Relaxed structures: LiC2O2

In LiC2O2, every O atom was replaced by S or Se. Each began in the structure of LiC2O2, and the atoms and the lattice relaxed within its symmetry.

LiC2O2 (C2/m), relaxed in PBEsol+D3(BJ) (Quantum ESPRESSO):
{"group": "C2/m", "cell": {"a": 7.007, "b": 9.539, "c": 3.247, "beta": 99.06}, "sites": [["C", "4h", 0, 0.3913, 0.5], ["C", "4i", 0.1397, 0.5, 0.6667], ["Li", "4g", 0, 0.1457, 0], ["O", "4h", 0, 0.2594, 0.5], ["O", "4i", 0.1919, 0, 0.1344]]}

LiC2O2 (C2/m), relaxed in vdW-DF3-opt1 (Quantum ESPRESSO):
{"group": "C2/m", "cell": {"a": 7.004, "b": 9.559, "c": 3.261, "beta": 98.88}, "sites": [["C", "4h", 0, 0.3913, 0.5], ["C", "4i", 0.1394, 0.5, 0.6673], ["Li", "4g", 0, 0.1459, 0], ["O", "4h", 0, 0.2591, 0.5], ["O", "4i", 0.1924, 0, 0.1315]]}

LiC2S2 (C2/m), relaxed in HSE06 (our DFT code) (doubtful: two programs disagree under PBEsol):
{"group": "C2/m", "cell": {"a": 7.496, "b": 11.023, "c": 4.713, "beta": 101.67}, "sites": [["C", "4h", 0, 0.4071, 0.5], ["C", "4i", 0.1046, 0.5, 0.6773], ["Li", "4g", 0, 0.1778, 0], ["S", "4h", 0, 0.257, 0.5], ["S", "4i", 0.223, 0, 0.0412]]}

LiC2S2 (C2/m), relaxed in vdW-DF3-opt1 (Quantum ESPRESSO):
{"group": "C2/m", "cell": {"a": 7.077, "b": 10.448, "c": 4.785, "beta": 97.55}, "sites": [["C", "4h", 0, 0.4012, 0.5], ["C", "4i", 0.0996, 0.5, 0.6779], ["Li", "4g", 0, 0.1821, 0], ["S", "4h", 0, 0.2421, 0.5], ["S", "4i", 0.2373, 0, 0.0375]]}
